ZrTi4VN6 (R3)

ZrTi4VN6 was derived from ZrNb4VN6 (R3; itself made from NbN by substitution) by replacing Nb by Ti.

The geometry is from r2SCAN (500 eV cutoff) under symmetry constraints. Values from the hybrid HSE06 and PBEsol follow a separate relaxation.

Computing times, on virtual CPUs of a shared AMD EPYC server
Method | k-points | One run
r2SCAN | 8×8×8 | 2.1 min on 1 CPU
PBEsol | 8×8×8 | 78 s on 1 CPU
r2SCAN+SOC | 8×8×8 | 2.5 min on 2 CPUs
HSE06 | 8×8×8 | 89 s on 8 CPUs
HISS | 8×8×8 | 1.9 min on 8 CPUs
PBEsol+DMFT (w2dynamics) | 8×8×8 | not given
One run is the wall time to compute the 12-atom cell from scratch, at fixed geometry with those k-points, plus any analysis of its bands, orbitals and charges, which differs between methods. DMFT's k-points and times are for primitive cells, which can have fewer atoms, and one run covers its bands and all the iterations of its loop.

The resistivity is only the part that phonons cause in a perfect, ordered crystal, by the Boltzmann equation with harmonic phonons and no thermal expansion. In tests, half of 74 compounds measured 1.1 to 2 times r2SCAN's value, or 1.2 to 2.1 times PBEsol's, in part from their defects. A quarter measured more, carbides often several times as much, and a few about a third less than was computed. The mean over directions is the inverse of the mean conductivity, and is near a polycrystal's value. HSE06 tends to make a metal's bands too wide and its moments too large, so a GGA is often nearer to measurement.

data_ZrTi4VN6
_symmetry_space_group_name_H-M 'R3'
_symmetry_Int_Tables_number 146
_cell_length_a 5.108
_cell_length_b 5.108
_cell_length_c 15.563
_cell_angle_alpha 90
_cell_angle_beta 90
_cell_angle_gamma 120
loop_
_atom_site_label
_atom_site_fract_x
_atom_site_fract_y
_atom_site_fract_z
N1 0.0093 0.3305 0.1654
N2 0.0028 0.3456 0.0012
V1 0 0 0.2498
Zr1 0 0 0.9164
Ti1 0.3318 0.3339 0.0833
Ti2 0 0 0.5841

At 0 K, r2SCAN finds no imaginary vibration in a supercell of 96 atoms.

Property | Method and value
Formation energy (eV/atom) | r2SCAN gives −1.692, HSE06 gives −1.601, PBEsol gives −1.689
Volume per atom (Å³) | r2SCAN gives 9.77, HSE06 gives 9.60, PBEsol gives 9.57
Resistivity from phonons at 300 K (mean over directions), in μΩ cm | r2SCAN gives 47.7, PBEsol gives 33.3
Bulk modulus (GPa) | PBEsol gives 293

It has no band gap in r2SCAN, and the states at the Fermi level are mainly Ti d and V d. It has none in HSE06 or HISS either. Dynamical mean-field theory (PBEsol+DMFT in w2dynamics; U = 4.6 eV and J = 0.57 eV on Ti d; U = 5.8 eV and J = 0.64 eV on V d; a static U of 6 eV on N p) describes the paramagnet at 600 K. Such results depend on U and J, and some true Mott insulators stay metals. The paramagnet is a Fermi liquid. It has a mass enhancement of 1.3 and no large unscreened d moment.